Relaxed structures: Pb

In pure Pb, every Pb atom was replaced by C or Cd. Each began in the structure of Pb, and the atoms and the lattice relaxed within its symmetry.

Pb (P63/mmc), relaxed in r2SCAN (VASP):
{"group": "P6_3/mmc", "cell": {"a": 3.51, "c": 5.802}, "sites": [["Pb", "2d", "1/3", "2/3", 0.75]]}

Pb (P63/mmc), relaxed in N12 (VASP):
{"group": "P6_3/mmc", "cell": {"a": 3.492, "c": 5.756}, "sites": [["Pb", "2c", "1/3", "2/3", 0.25]]}

Pb (P63/mmc), relaxed in PBEsol+D3 (GPAW):
{"group": "P6_3/mmc", "cell": {"a": 3.434, "c": 5.655}, "sites": [["Pb", "2c", "1/3", "2/3", 0.25]]}

Pb (P63/mmc), relaxed in HSE06 (VASP):
{"group": "P6_3/mmc", "cell": {"a": 3.508, "c": 5.751}, "sites": [["Pb", "2c", "1/3", "2/3", 0.25]]}

Pb (P63/mmc), relaxed in LDA (SIESTA):
{"group": "P6_3/mmc", "cell": {"a": 3.46, "c": 5.712}, "sites": [["Pb", "2c", "1/3", "2/3", 0.25]]}

Cd (P63/mmc), relaxed in r2SCAN (VASP) (doubtful: the k-mesh, or the interpolation on it, may be too coarse):
{"group": "P6_3/mmc", "cell": {"a": 2.954, "c": 5.873}, "sites": [["Cd", "2c", "1/3", "2/3", 0.25]]}

Cd (P63/mmc), relaxed in N12 (VASP) (doubtful: the k-mesh, or the interpolation on it, may be too coarse):
{"group": "P6_3/mmc", "cell": {"a": 2.968, "c": 5.651}, "sites": [["Cd", "2d", "1/3", "2/3", 0.75]]}

Cd (P63/mmc), relaxed in PBEsol+D3 (GPAW) (doubtful: the k-mesh, or the interpolation on it, may be too coarse):
{"group": "P6_3/mmc", "cell": {"a": 2.89, "c": 5.642}, "sites": [["Cd", "2c", "1/3", "2/3", 0.25]]}

Cd (P63/mmc), relaxed in HSE06 (VASP):
{"group": "P6_3/mmc", "cell": {"a": 3.008, "c": 5.635}, "sites": [["Cd", "2d", "1/3", "2/3", 0.75]]}
